Relaxed structures: Li2Si2O5

In Li2Si2O5, every Li atom was replaced by Na or Ag. Each began in the structure of Li2Si2O5, and the atoms and the lattice relaxed within its symmetry.

Li2Si2O5 (Ccc2), relaxed in PBE (VASP):
{"group": "Ccc2", "cell": {"a": 5.877, "b": 14.772, "c": 4.843}, "sites": [["Li", "8d", 0.1521, 0.0575, 0.9023], ["O", "4c", 0.25, 0.25, 0.463], ["O", "8d", 0.0925, 0.3629, 0.0729], ["O", "8d", 0.1683, 0.0715, 0.5001], ["Si", "8d", 0.1557, 0.3521, 0.4069]]}

Na2Si2O5 (Ccc2), relaxed in PBE (VASP):
{"group": "Ccc2", "cell": {"a": 6.479, "b": 15.735, "c": 5.027}, "sites": [["Na", "8d", 0.1659, 0.067, 0.9271], ["O", "4c", 0.25, 0.25, 0.455], ["O", "8d", 0.0619, 0.3494, 0.0956], ["O", "8d", 0.1916, 0.0807, 0.4565], ["Si", "8d", 0.148, 0.3436, 0.4069]]}
